Relaxed structures: Ta2Nb2AsP3

The amount of Si in Ta2Nb2AsP3 was varied, by putting it in place of one P atom (next to 6 Nb) in cells of 32 and 16 atoms. In each cell the atoms and the lattice relaxed.

Ta2Nb2AsP3 (Pmm2), relaxed in PBEsol (VASP):
{"group": "Pmm2", "cell": {"a": 3.334, "b": 3.352, "c": 11.377}, "sites": [["As", "1a", 0, 0, 0.0827], ["Nb", "1c", 0.5, 0, 0.7481], ["Nb", "1d", 0.5, 0.5, 0.9938], ["P", "1b", 0, 0.5, 0.8288], ["P", "1c", 0.5, 0, 0.336], ["P", "1d", 0.5, 0.5, 0.5827], ["Ta", "1a", 0, 0, 0.5018], ["Ta", "1b", 0, 0.5, 0.2567]]}

Si substituting for P (next to 6 Nb) in Ta2Nb2AsP3 (Pmm2), 8.33% Si, relaxed in r2SCAN (VASP):
{"group": "Fmm2", "cell": {"a": 6.737, "b": 13.455, "c": 23.018}, "sites": [["As", "8b", 0.25, 0.25, 0.208], ["As", "8d", 0.2497, 0, 0.7087], ["Nb", "8c", 0, 0.125, 0.2532], ["Nb", "8c", 0, 0.1259, 0.752], ["Nb", "16e", 0.2469, 0.1264, 0.3763], ["P", "4a", 0, 0, 0.3356], ["P", "8c", 0, 0.1248, 0.9581], ["P", "8c", 0, 0.1249, 0.4592], ["P", "8c", 0, 0.2488, 0.835], ["P", "16e", 0.2497, 0.1249, 0.082], ["Si", "4a", 0, 0, 0.8356], ["Ta", "4a", 0, 0, 0.1219], ["Ta", "4a", 0, 0, 0.6219], ["Ta", "8b", 0.25, 0.25, 0.4998], ["Ta", "8c", 0, 0.2498, 0.6217], ["Ta", "8d", 0.2495, 0, 0.9997]]}

Si substituting for P (next to 6 Nb) in Ta2Nb2AsP3 (Pmm2), 8.33% Si, relaxed in PBEsol (VASP):
{"group": "Fmm2", "cell": {"a": 6.708, "b": 13.396, "c": 22.727}, "sites": [["As", "8b", 0.25, 0.25, 0.2084], ["As", "8d", 0.2496, 0, 0.7091], ["Nb", "8c", 0, 0.125, 0.2531], ["Nb", "8c", 0, 0.126, 0.7519], ["Nb", "16e", 0.2464, 0.1266, 0.3761], ["P", "4a", 0, 0, 0.3359], ["P", "8c", 0, 0.1248, 0.958], ["P", "8c", 0, 0.1249, 0.4592], ["P", "8c", 0, 0.2487, 0.8352], ["P", "16e", 0.2497, 0.1249, 0.0821], ["Si", "4a", 0, 0, 0.836], ["Ta", "4a", 0, 0, 0.1218], ["Ta", "4a", 0, 0, 0.6219], ["Ta", "8b", 0.25, 0.25, 0.4995], ["Ta", "8c", 0, 0.2498, 0.6215], ["Ta", "8d", 0.2494, 0, 0.9994]]}

Si substituting for P (next to 6 Nb) in Ta2Nb2AsP3 (Pmm2), 16.7% Si, relaxed in r2SCAN (VASP):
16
Lattice="-3.3791 3.3652 0 -3.3791 -3.3652 0 3.3791 0 11.5128" pbc="T T T"
As -3.379 0.017 0.959
As 0 -0.017 0.959
Ta -3.379 -1.683 2.957
Ta -3.379 1.683 2.955
P -5.069 0 3.869
P -1.69 0 3.869
Ta -3.379 0.001 5.754
Ta 0 -0.001 5.754
P -1.688 -1.683 6.708
P -1.691 1.683 6.708
Nb -1.69 0 8.598
Nb 1.69 0 8.598
P 0 -1.683 9.54
Si 0 1.683 9.559
Nb -1.665 -1.683 11.463
Nb 1.665 -1.683 11.463

Si substituting for P (next to 6 Nb) in Ta2Nb2AsP3 (Pmm2), 16.7% Si, relaxed in PBEsol (VASP):
16
Lattice="-3.3628 3.3493 0 -3.3628 -3.3493 0 3.3628 0 11.3783" pbc="T T T"
As -3.363 0.02 0.94
As 0 -0.02 0.94
Ta -3.363 -1.675 2.924
Ta -3.363 1.675 2.925
P -5.044 0 3.822
P -1.681 0 3.822
Ta -3.363 0 5.694
Ta 0 0 5.694
P -1.679 -1.675 6.63
P -1.683 1.675 6.63
Nb -1.681 0 8.499
Nb 1.681 0 8.499
P 0 -1.675 9.419
Si 0 1.675 9.443
Nb -1.652 -1.675 11.333
Nb 1.652 -1.675 11.333
